Tetragonal CoAgCu2 from first principles

The starting structure is that of Cu (Fm-3m), with 1/4 of the Cu replaced by Ag and 1/4 of the Cu replaced by Co in one ordered arrangement.

We optimised the atoms and lattice with plane-wave PBE in GPAW, keeping the symmetry. For comparison we relaxed it with the machine-learned potential PET-OMat-S.

Computing times, on virtual CPUs of a shared server
Method | k-points | One run
PBE (GPAW) | 13×13×5 | 2.8 min on 2 CPUs
PET-OMat-S | n/a | under 1 s on 1 CPU
One run is the wall time to compute the 4-atom cell from scratch, at fixed geometry with those k-points, plus any analysis of its bands, orbitals and charges, which differs between methods.

The density of states is a broadened average over interpolated bands, and can be 20% or more from the value at the Fermi level itself. The Fermi velocity is from interpolated bands, which at times puts it 10 to 20% too low. Bulk CoAgCu2 was computed with parallel spins. At its relaxed geometry under PBE, the lower of two antiparallel starts ends within 15 meV per magnetic atom, so the true order is left open.

The crystal is tetragonal (P4/mmm). Its primitive cell in fractional coordinates:
a, b, c = 2.664, 2.664, 7.481 Å; α, β, γ = 90°, 90°, 90°
Co 0.5 0.5 0
Cu 0 0 0.7736
Cu 0 0 0.2264
Ag 0.5 0.5 0.5

Property | Method and value
Formation energy (eV/atom) | PBE gives 0.183, PET-OMat-S gives 0.183
Spin moment per atom (μB) | PBE gives 0.42
Volume per atom (Å³) | PBE gives 13.28, PET-OMat-S gives 13.13
Bulk modulus (GPa) | PET-OMat-S gives 132
Density of states at E_F (states/eV per atom) | PBE gives 0.78
Highest phonon at Γ (cm⁻¹) | PBE gives 235, PET-OMat-S gives 239
Mean Fermi velocity (10⁵ m/s) | PBE gives 3.2

It has no band gap in PBE, and the states at the Fermi level are mainly Co d. With 18×18×6 k-points in place of 13×13×5, PBE gives a mean Fermi velocity of 3.5 × 10⁵ m/s.

At 0 K, PBE finds no imaginary vibration at the zone centre. In PBE it is unstable against its elements.